Relaxed structures: MoIr3Co2

In MoIr3Co2, every Co atom was replaced by Mn, Ni or Pt. Each began in the structure of MoIr3Co2, and the atoms and the lattice relaxed within its symmetry.

MoIr3Co2 (C2/m), spin-polarized, relaxed in HSE06 (doubtful):
{"group": "C2/m", "cell": {"a": 8.811, "b": 2.736, "c": 7.49, "beta": 114.46}, "sites": [["Co", "4i", 0.1679, 0.5, 0.3327], ["Ir", "2a", 0, 0, 0], ["Ir", "4i", 0.1596, 0.5, 0.8257], ["Mo", "2c", 0, 0, 0.5]]}

MoIr3Ni2 (C2/m), relaxed in HSE06:
{"group": "C2/m", "cell": {"a": 8.68, "b": 2.701, "c": 7.423, "beta": 114.98}, "sites": [["Ir", "2a", 0, 0, 0], ["Ir", "4i", 0.1597, 0.5, 0.8252], ["Mo", "2c", 0, 0, 0.5], ["Ni", "4i", 0.1734, 0.5, 0.3421]]}

MoIr3Pt2 (C2/m), relaxed in HSE06:
{"group": "C2/m", "cell": {"a": 9.076, "b": 2.746, "c": 7.701, "beta": 115.19}, "sites": [["Ir", "2a", 0, 0, 0], ["Ir", "4i", 0.1597, 0.5, 0.8319], ["Mo", "2c", 0, 0, 0.5], ["Pt", "4i", 0.168, 0.5, 0.3327]]}

MoIr3Pt2 (C2/m), held on the lattice of MoIr3Co2, relaxed in PBEsol:
{"group": "C2/m", "cell": {"a": 8.682, "b": 2.677, "c": 7.448, "beta": 114.71}, "sites": [["Ir", "2a", 0, 0, 0], ["Ir", "4i", 0.1625, 0.5, 0.8325], ["Mo", "2c", 0, 0, 0.5], ["Pt", "4i", 0.1674, 0.5, 0.3329]]}

MoIr3Pt2 (C2/m), held on the lattice of MoIr3Co2, relaxed in HSE06:
{"group": "C2/m", "cell": {"a": 8.806, "b": 2.736, "c": 7.489, "beta": 114.44}, "sites": [["Ir", "2a", 0, 0, 0], ["Ir", "4i", 0.1612, 0.5, 0.8323], ["Mo", "2c", 0, 0, 0.5], ["Pt", "4i", 0.168, 0.5, 0.3333]]}
